Relaxed structures: AlAs

One point defect at a time was put into AlAs: As-on-Al antisite; Al-on-As antisite. The perfect cell has 36 atoms. Its lattice was held, and the atoms relaxed.

AlAs (P63mc), relaxed in PBE+D3(BJ) (VASP):
{"group": "P6_3mc", "cell": {"a": 3.999, "c": 6.578}, "sites": [["Al", "2b", "1/3", "2/3", 0.5001], ["As", "2b", "1/3", "2/3", 0.1258]]}

A neutral As-on-Al antisite in AlAs (P63mc), 36-atom cell, relaxed in r2SCAN (VASP):
{"group": "R3m", "cell": {"a": 12.015, "c": 19.76}, "sites": [["Al", "3a", 0, 0, 0.5551], ["Al", "3a", 0, 0, 0.8892], ["Al", "9b", 0.2212, 0.4425, 0.0562], ["Al", "9b", 0.2215, 0.443, 0.7207], ["Al", "9b", 0.222, 0.111, 0.7225], ["Al", "18c", 0.0005, 0.3349, 0.2225], ["As", "3a", 0, 0, 0.0142], ["As", "3a", 0, 0, 0.2214], ["As", "3a", 0, 0, 0.3535], ["As", "3a", 0, 0, 0.6802], ["As", "9b", 0.216, 0.4319, 0.8444], ["As", "9b", 0.222, 0.4439, 0.1807], ["As", "9b", 0.2222, 0.4444, 0.5138], ["As", "18c", 0.0004, 0.3342, 0.0134]]}

A neutral As-on-Al antisite in AlAs (P63mc), 36-atom cell, relaxed in PBE (GPAW):
{"group": "R3m", "cell": {"a": 12.141, "c": 19.952}, "sites": [["Al", "3a", 0, 0, 0.555], ["Al", "3a", 0, 0, 0.8892], ["Al", "9b", 0.2212, 0.4425, 0.0562], ["Al", "9b", 0.2215, 0.4429, 0.7206], ["Al", "9b", 0.2219, 0.111, 0.7225], ["Al", "18c", 0.0004, 0.3348, 0.2224], ["As", "3a", 0, 0, 0.0142], ["As", "3a", 0, 0, 0.2215], ["As", "3a", 0, 0, 0.3534], ["As", "3a", 0, 0, 0.6801], ["As", "9b", 0.2163, 0.4326, 0.8445], ["As", "9b", 0.2219, 0.4439, 0.1807], ["As", "9b", 0.2222, 0.1111, 0.8472], ["As", "18c", 0.0004, 0.3342, 0.0135]]}

A neutral As-on-Al antisite in AlAs (P63mc), 36-atom cell, relaxed in PBE+D3(BJ) (VASP):
{"group": "R3m", "cell": {"a": 11.997, "c": 19.733}, "sites": [["Al", "3a", 0, 0, 0.555], ["Al", "3a", 0, 0, 0.8894], ["Al", "9b", 0.2212, 0.4424, 0.0561], ["Al", "9b", 0.2215, 0.4429, 0.7207], ["Al", "9b", 0.2218, 0.1109, 0.7227], ["Al", "18c", 0.0006, 0.335, 0.2225], ["As", "3a", 0, 0, 0.0143], ["As", "3a", 0, 0, 0.2213], ["As", "3a", 0, 0, 0.3531], ["As", "3a", 0, 0, 0.6801], ["As", "9b", 0.2161, 0.4322, 0.8444], ["As", "9b", 0.222, 0.444, 0.1805], ["As", "9b", 0.2222, 0.1111, 0.8473], ["As", "18c", 0.0003, 0.3343, 0.0134]]}

A neutral Al-on-As antisite in AlAs (P63mc), 36-atom cell, spin-polarized, relaxed in r2SCAN (VASP):
{"group": "R3m", "cell": {"a": 12.015, "c": 19.76}, "sites": [["Al", "3a", 0, 0, 0.0119], ["Al", "3a", 0, 0, 0.2224], ["Al", "3a", 0, 0, 0.5551], ["Al", "3a", 0, 0, 0.8829], ["Al", "9b", 0.2183, 0.4367, 0.7252], ["Al", "9b", 0.2219, 0.4438, 0.3876], ["Al", "9b", 0.2222, 0.1111, 0.389], ["Al", "18c", 0.0012, 0.3333, 0.5557], ["As", "3a", 0, 0, 0.3472], ["As", "3a", 0, 0, 0.6799], ["As", "9b", 0.2212, 0.4424, 0.5116], ["As", "9b", 0.2215, 0.4431, 0.8492], ["As", "9b", 0.2221, 0.4441, 0.1804], ["As", "18c", 0.0001, 0.333, 0.3468]]}

A neutral Al-on-As antisite in AlAs (P63mc), 36-atom cell, spin-polarized, relaxed in PBE (GPAW) (doubtful):
{"group": "R3m", "cell": {"a": 12.141, "c": 19.952}, "sites": [["Al", "3a", 0, 0, 0.0086], ["Al", "3a", 0, 0, 0.2232], ["Al", "3a", 0, 0, 0.5544], ["Al", "3a", 0, 0, 0.8841], ["Al", "9b", 0.2198, 0.4395, 0.728], ["Al", "9b", 0.2218, 0.4435, 0.3866], ["Al", "9b", 0.222, 0.4441, 0.0557], ["Al", "18c", 0.0033, 0.3342, 0.5554], ["As", "3a", 0, 0, 0.3479], ["As", "3a", 0, 0, 0.6789], ["As", "9b", 0.2212, 0.4424, 0.851], ["As", "9b", 0.2216, 0.4433, 0.5098], ["As", "9b", 0.2218, 0.4435, 0.1805], ["As", "18c", 0, 0.3315, 0.0132]]}

A neutral Al-on-As antisite in AlAs (P63mc), 36-atom cell, spin-polarized, relaxed in PBE+D3(BJ) (VASP) (doubtful):
{"group": "R3m", "cell": {"a": 11.997, "c": 19.733}, "sites": [["Al", "3a", 0, 0, 0.008], ["Al", "3a", 0, 0, 0.2237], ["Al", "3a", 0, 0, 0.5542], ["Al", "3a", 0, 0, 0.8834], ["Al", "9b", 0.2203, 0.4407, 0.7283], ["Al", "9b", 0.2217, 0.4434, 0.3862], ["Al", "9b", 0.222, 0.4439, 0.0559], ["Al", "18c", 0.0036, 0.3343, 0.5555], ["As", "3a", 0, 0, 0.3482], ["As", "3a", 0, 0, 0.6787], ["As", "9b", 0.2213, 0.4426, 0.8513], ["As", "9b", 0.2216, 0.4431, 0.5094], ["As", "9b", 0.2217, 0.4433, 0.1806], ["As", "18c", 0.0024, 0.3357, 0.6799]]}
